Relaxed structures: ZrPt4S5Se5

The amount of Bi in ZrPt4S5Se5 was varied, by putting it in place of one Se atom (site 2 of 5) in cells of 30 and 15 atoms. In each cell the atoms and the lattice relaxed.

ZrPt4S5Se5 (Cm), relaxed in rVV10:
{"group": "Cm", "cell": {"a": 31.531, "b": 3.72, "c": 5.538, "beta": 91.14}, "sites": [["Pt", "2a", 0.0988, 0.5, 0.989], ["Pt", "2a", 0.1994, 0, 0.0028], ["Pt", "2a", 0.3007, 0.5, 0.0178], ["Pt", "2a", 0.4047, 0, 0.0056], ["S", "2a", 0.0341, 0.5, 0.2385], ["S", "2a", 0.1327, 0, 0.2127], ["S", "2a", 0.2671, 0, 0.7958], ["S", "2a", 0.4308, 0.5, 0.2682], ["S", "2a", 0.4653, 0, 0.7176], ["Se", "2a", 0.0679, 0, 0.7229], ["Se", "2a", 0.1661, 0.5, 0.7475], ["Se", "2a", 0.2327, 0.5, 0.2646], ["Se", "2a", 0.3374, 0, 0.2548], ["Se", "2a", 0.3681, 0.5, 0.7654], ["Zr", "2a", 0.4941, 0.5, 0.9969]]}

ZrPt4S5Se5 (Cm), relaxed in HSE06+D3(BJ):
{"group": "Cm", "cell": {"a": 30.527, "b": 3.617, "c": 5.317, "beta": 91.42}, "sites": [["Pt", "2a", 0.0987, 0.5, 0.9939], ["Pt", "2a", 0.1993, 0, 0.0018], ["Pt", "2a", 0.3007, 0.5, 0.0156], ["Pt", "2a", 0.4044, 0, 0.0032], ["S", "2a", 0.0343, 0.5, 0.2529], ["S", "2a", 0.1329, 0, 0.2184], ["S", "2a", 0.267, 0, 0.7899], ["S", "2a", 0.4302, 0.5, 0.269], ["S", "2a", 0.465, 0, 0.7109], ["Se", "2a", 0.0686, 0, 0.7208], ["Se", "2a", 0.1654, 0.5, 0.7462], ["Se", "2a", 0.2328, 0.5, 0.265], ["Se", "2a", 0.3375, 0, 0.2548], ["Se", "2a", 0.3679, 0.5, 0.7609], ["Zr", "2a", 0.4952, 0.5, 0.9969]]}

Bi substituting for Se (site 2 of 5) in ZrPt4S5Se5 (Cm), 10% Bi, relaxed in r2SCAN+D3(BJ):
30
Lattice="0.022 -3.6758 5.4462 -0.0234 -3.681 -5.45 15.5732 1.8423 0.0626" pbc="T T T"
Se 11.464 -1.795 -4.276
Se 2.129 -3.694 -3.936
Bi 10.472 -3.676 -1.687
S 13.412 -1.822 -1.446
Se 10.429 0.002 -1.358
S 1.07 -5.517 -1.296
Se 7.183 -5.547 -1.325
Se 7.179 -1.806 -1.318
S 1.097 -1.837 -1.232
S 4.114 -3.681 -1.081
Pt 9.334 -5.541 -0.079
Pt 9.332 -1.812 -0.077
Pt 12.574 0.002 -0.059
Pt 12.727 -3.675 -0.044
Pt 3.074 -5.514 0.102
Zr 15.378 -5.482 0.104
Pt 6.209 -3.681 0.05
Zr 15.377 -1.866 0.103
Pt 3.103 -1.843 0.116
Pt 6.184 0.003 0.11
S 8.38 -3.678 1.078
Se 11.485 -1.882 1.172
S 8.265 0.005 1.337
Se 5.171 -5.498 1.43
Se 5.201 -1.86 1.442
Se 2.145 -3.667 1.515
S 14.435 0.003 1.558
S 14.649 -3.674 1.665
S 13.436 -1.848 4.004
S 4.141 -3.671 4.371

Bi substituting for Se (site 2 of 5) in ZrPt4S5Se5 (Cm), 10% Bi, relaxed in rVV10:
30
Lattice="0.0152 -3.7451 5.4335 -0.0175 -3.7528 -5.4388 15.9139 1.8794 0.0433" pbc="T T T"
Se 11.73 -1.828 -4.256
Se 2.159 -3.766 -3.904
Bi 10.696 -3.746 -1.733
S 13.725 -1.854 -1.498
Se 7.339 -5.652 -1.364
Se 7.336 -1.841 -1.357
Se 10.657 0.003 -1.396
S 1.081 -5.62 -1.304
S 1.108 -1.874 -1.239
S 4.204 -3.75 -1.104
Pt 9.537 -5.644 -0.089
Pt 13.018 -3.744 -0.072
Pt 9.536 -1.849 -0.086
Pt 12.866 0.004 -0.08
Pt 6.342 -3.751 0.047
Pt 3.136 -5.62 0.102
Zr 15.698 -5.581 0.072
Pt 3.164 -1.879 0.117
Zr 15.695 -1.901 0.076
Pt 6.315 0.004 0.105
S 8.557 -3.748 1.094
Se 11.744 -1.919 1.18
S 8.436 0.005 1.353
Se 5.28 -5.604 1.461
Se 2.169 -3.738 1.535
Se 5.309 -1.895 1.473
S 14.787 0.007 1.547
S 14.997 -3.743 1.654
S 13.743 -1.882 3.94
S 4.221 -3.74 4.334

Bi substituting for Se (site 2 of 5) in ZrPt4S5Se5 (Cm), 10% Bi, relaxed in HSE06+D3(BJ):
30
Lattice="0.036 -3.6198 5.1515 -0.0518 -3.6689 -5.1847 15.4849 1.8558 0.1279" pbc="T T T"
Se 11.365 -1.784 -3.954
Se 2.085 -3.68 -3.725
Bi 10.424 -3.613 -1.579
S 13.307 -1.784 -1.369
S 1.045 -5.458 -1.323
Se 7.163 -5.466 -1.306
Se 7.154 -1.773 -1.284
Se 10.368 0.02 -1.273
S 1.102 -1.823 -1.229
S 4.11 -3.637 -1.105
Pt 3.047 -5.456 0.043
Pt 9.263 -5.479 -0.026
Pt 12.663 -3.618 0.035
Pt 9.264 -1.773 -0.008
Pt 12.493 0.02 0.013
Zr 15.275 -5.393 0.125
Pt 6.168 -3.635 0.055
Pt 3.093 -1.822 0.077
Zr 15.267 -1.817 0.145
Pt 6.144 0.017 0.115
S 8.3 -3.63 1.12
Se 11.405 -1.85 1.223
Se 5.107 -5.438 1.392
Se 2.118 -3.631 1.442
Se 5.159 -1.832 1.417
S 8.176 0.019 1.363
S 14.361 0.035 1.592
S 14.575 -3.612 1.691
S 13.362 -1.789 3.802
S 4.152 -3.599 4.062

Bi substituting for Se (site 2 of 5) in ZrPt4S5Se5 (Cm), 20% Bi, relaxed in r2SCAN+D3(BJ):
15
Lattice="0 3.683 0 0.001 0 5.3956 15.6962 -1.8415 -0.0028" pbc="T T T"
Pt 6.221 0 0.121
Pt 3.11 1.841 0.137
Zr 15.484 1.841 0.06
Se 11.589 1.841 0.999
S 8.368 0 1.233
Se 2.156 0 1.521
Se 5.208 1.841 1.471
S 14.709 0 1.574
Bi 10.516 0 3.646
S 13.567 1.841 3.848
Se 7.202 1.841 4.108
S 1.112 1.841 4.17
S 4.148 0 4.349
Pt 12.823 0 5.225
Pt 9.365 1.841 5.283

Bi substituting for Se (site 2 of 5) in ZrPt4S5Se5 (Cm), 20% Bi, relaxed in rVV10:
15
Lattice="0 3.7507 0 -0.0069 0 5.4262 16.0263 -1.8754 -0.0259" pbc="T T T"
Zr 15.797 1.875 0.027
Pt 6.346 0 0.117
Pt 3.165 1.875 0.144
Se 11.845 1.875 1.002
S 8.532 0 1.249
Se 5.311 1.875 1.507
Se 2.18 0 1.554
S 15.053 0 1.561
Bi 10.73 0 3.625
S 13.868 1.875 3.819
Se 7.343 1.875 4.099
S 1.117 1.875 4.188
S 4.221 0 4.357
Pt 13.101 0 5.224
Pt 9.555 1.875 5.302

Bi substituting for Se (site 2 of 5) in ZrPt4S5Se5 (Cm), 20% Bi, relaxed in HSE06+D3(BJ):
15
Lattice="0 3.6559 0 0.013 0 5.1089 15.5514 -1.828 0.0321" pbc="T T T"
Pt 6.163 0 0.127
Pt 3.083 1.828 0.103
Zr 15.331 1.828 0.07
Se 11.487 1.828 1.036
S 8.278 0 1.264
Se 2.134 0 1.466
Se 5.149 1.828 1.454
S 14.615 0 1.585
Bi 10.417 0 3.449
S 13.422 1.828 3.627
S 1.112 1.828 3.867
Se 7.16 1.828 3.857
S 4.132 0 4.053
Pt 12.73 0 5.006
Pt 9.286 1.828 5.055
